Relaxed structures: La6P5S

One point defect at a time was put into La6P5S: P vacancy (site 2 of 3); P vacancy (site 3 of 3); La vacancy (site 2 of 2). The perfect cell has 36 atoms. Its lattice was held, and the atoms relaxed.

A neutral P vacancy (site 2 of 3) in La6P5S (C2/m), 36-atom cell, relaxed in r2SCAN:
35
Lattice="1.2325 -6.4061 6.9757 1.2325 6.4061 6.9757 -9.8618 0 6.9747" pbc="T T T"
P -1.233 2.136 3.488
La -3.684 2.154 5.246
La 0.01 4.252 5.247
La 0.01 -4.257 5.255
La -0.023 0.006 5.254
P -9.841 -0.013 6.979
P -2.487 -0.013 6.971
P -6.164 2.107 6.975
La -1.21 -6.4 8.697
La -4.906 -4.302 8.741
La -1.243 -2.154 8.704
La -4.873 0.047 8.738
La -1.243 2.15 8.696
P -3.716 -2.137 10.443
P -7.379 -4.275 10.461
S -7.382 0.009 10.465
S 0 0.002 10.463
P -3.716 2.131 10.465
P -7.379 4.269 10.483
P 0 4.268 10.463
La -6.151 -2.152 12.222
La -2.483 -0.002 12.227
La -6.189 2.104 12.185
La -2.393 4.25 12.173
P -8.627 -2.128 13.948
P -1.254 2.143 13.944
P -1.235 -2.128 13.953
P -4.931 0.024 13.951
P -8.608 2.143 13.957
La -7.411 -4.252 15.68
La -3.711 -2.152 15.679
La -7.379 -0.002 15.675
La -7.469 4.25 15.728
S -2.481 0.009 17.436
La -4.99 0.047 19.163

A neutral P vacancy (site 2 of 3) in La6P5S (C2/m), 36-atom cell, relaxed in PBEsol:
35
Lattice="1.2144 -6.3129 6.8744 1.2144 6.3129 6.8744 -9.7188 0 6.8738" pbc="T T T"
P -1.215 2.105 3.437
La 0.006 -4.202 5.176
La -0.015 0.006 5.173
La -3.635 2.117 5.167
La 0.004 4.198 5.168
P -9.697 -0.015 6.879
P -2.452 -0.015 6.869
P -6.074 2.076 6.874
La -1.201 -6.306 8.575
La -1.22 -2.115 8.581
La -4.806 0.052 8.62
La -1.222 2.111 8.572
S -3.66 -6.302 10.308
P -7.269 -4.214 10.31
P -3.664 -2.106 10.289
S -7.274 0.01 10.314
S -0.001 0.003 10.311
P -3.665 2.098 10.312
P -7.271 4.207 10.334
P -0.001 4.206 10.311
La -6.065 -2.114 12.043
La -2.44 -0.003 12.045
La -6.11 2.058 11.999
La -2.357 4.195 11.986
P -8.502 -2.099 13.745
P -4.86 0.027 13.748
P -1.238 2.115 13.741
P -1.218 -2.099 13.752
P -8.482 2.115 13.756
La -7.3 -4.196 15.455
La -3.655 -2.114 15.453
La -7.281 -0.003 15.452
La -3.611 2.058 15.497
La -7.363 4.195 15.511
La -4.914 0.052 18.877

A neutral P vacancy (site 3 of 3) in La6P5S (C2/m), 36-atom cell, relaxed in r2SCAN:
35
Lattice="1.2325 -6.4061 6.9757 1.2325 6.4061 6.9757 -9.8618 0 6.9747" pbc="T T T"
La -2.447 -0.006 1.739
P -1.208 -2.153 3.493
La -0.029 0.001 5.243
La 0.005 4.253 5.239
La -0.055 -4.253 5.295
La -7.379 -0.051 5.285
P -6.179 -2.126 6.98
P -9.844 -0.006 6.973
P -2.466 -0.003 6.975
La -1.246 -2.147 8.717
La -4.902 0.001 8.708
La -1.246 2.155 8.709
La -4.936 4.253 8.712
P 0.003 -4.268 10.461
P -3.723 -2.153 10.458
S -7.396 -0.017 10.463
S 0.015 0.011 10.468
P -3.702 2.138 10.465
La -2.452 -4.251 12.217
La -2.484 -0.006 12.211
La -6.156 2.154 12.214
La -2.453 4.259 12.209
La -6.116 -2.105 12.255
P -4.946 -4.276 13.931
P -8.614 -2.126 13.945
P -1.233 -2.125 13.951
P -4.949 -0.006 13.953
P -8.614 2.13 13.97
P -1.233 2.128 13.951
La -7.414 -0.051 15.641
La -3.644 2.153 15.632
La -7.445 4.301 15.646
La -7.405 -4.252 15.687
P -6.164 -2.111 17.438
S -2.481 0.011 17.434

A neutral P vacancy (site 3 of 3) in La6P5S (C2/m), 36-atom cell, relaxed in PBEsol:
35
Lattice="1.2144 -6.3129 6.8744 1.2144 6.3129 6.8744 -9.7188 0 6.8738" pbc="T T T"
La -2.419 -0.007 1.72
P -1.188 -2.124 3.443
La -0.063 -4.199 5.222
La -3.636 -2.109 5.154
La -7.259 -0.055 5.207
La -0.021 0.003 5.161
La -3.634 2.116 5.162
La 0.001 4.198 5.159
P -6.092 -2.095 6.879
P -9.698 -0.007 6.872
P -2.43 -0.003 6.874
La -1.224 -2.109 8.594
La -4.839 0.003 8.587
La -1.226 2.116 8.587
La -4.861 4.198 8.589
S -3.659 -6.302 10.306
P 0.004 -4.205 10.309
P -3.672 -2.124 10.305
S -7.289 -0.018 10.311
S 0.013 0.011 10.316
P -3.649 2.108 10.314
La -2.441 -0.007 12.028
La -6.073 2.116 12.031
La -6.028 -2.062 12.077
P -4.877 -4.212 13.726
P -8.487 -2.095 13.743
P -1.216 -2.096 13.749
P -4.88 -0.007 13.75
P -1.216 2.098 13.749
P -8.487 2.101 13.77
La -7.32 -0.055 15.415
La -3.582 2.114 15.401
La -7.337 4.251 15.419
La -7.292 -4.197 15.465
P -6.075 -2.076 17.185

A neutral La vacancy (site 2 of 2) in La6P5S (C2/m), 36-atom cell, relaxed in r2SCAN:
35
Lattice="1.2325 -6.4061 6.9757 1.2325 6.4061 6.9757 -9.8618 0 6.9747" pbc="T T T"
La -2.388 0.021 1.713
La -3.686 -2.134 5.243
La 0 0.048 5.179
La 0.035 4.207 5.167
La 0.063 -4.242 5.314
P 1.153 -2.008 6.888
P -6.046 2.122 6.938
P -6.158 -2.142 6.988
P -2.467 -0.011 6.986
La -4.949 -4.251 8.722
La -1.191 -2.175 8.698
La -8.643 -2.087 8.704
La -4.954 0.018 8.709
La -1.238 2.157 8.688
La -4.993 4.223 8.714
S -0.004 0.004 10.445
P -0.13 -4.27 10.504
P -3.706 -2.119 10.452
P -3.684 2.135 10.477
P -0.011 4.253 10.45
S -3.701 6.397 10.454
S -7.311 -0.117 10.556
P -7.303 4.381 10.551
La -2.459 -4.253 12.218
La -2.487 -0.02 12.227
La -6.2 2.156 12.157
La -6.216 -6.362 12.295
La -6.176 -2.2 12.291
P 2.376 -0.114 13.862
P -1.246 2.13 13.936
P -1.234 -2.114 13.964
P -4.923 0.012 13.961
P -8.612 2.13 13.957
La -7.373 -0.07 15.681
P -6.179 2.147 17.43

A neutral La vacancy (site 2 of 2) in La6P5S (C2/m), 36-atom cell, relaxed in PBEsol:
35
Lattice="1.2144 -6.3129 6.8744 1.2144 6.3129 6.8744 -9.7188 0 6.8738" pbc="T T T"
La 0.01 0.042 5.107
La 0.028 4.16 5.104
La 0.044 -4.188 5.218
La -3.639 -2.102 5.164
La -3.644 2.113 5.165
P 1.141 -1.991 6.796
P -5.963 2.09 6.84
P -6.07 -2.109 6.883
P -2.432 -0.007 6.881
La -1.164 -6.304 8.565
La -4.874 -4.197 8.59
La -8.51 -2.06 8.584
La -1.185 -2.123 8.569
La -4.881 0.006 8.595
La -1.213 2.116 8.574
La -4.9 4.18 8.594
P -3.65 -2.095 10.305
S -0.001 0.003 10.299
P -3.633 2.104 10.32
P -0.009 4.196 10.3
S -3.648 6.306 10.305
P -0.127 -4.204 10.354
S -7.212 -0.106 10.395
P -7.208 4.303 10.389
La -2.44 -0.013 12.042
La -6.102 2.112 11.989
La -6.113 -6.277 12.098
La -6.088 -2.154 12.098
P 2.352 -0.098 13.673
P -1.225 2.099 13.739
P -1.216 -2.09 13.757
P -4.853 0.008 13.757
P -8.489 2.101 13.754
La -7.276 -0.053 15.457
P -6.089 2.114 17.177
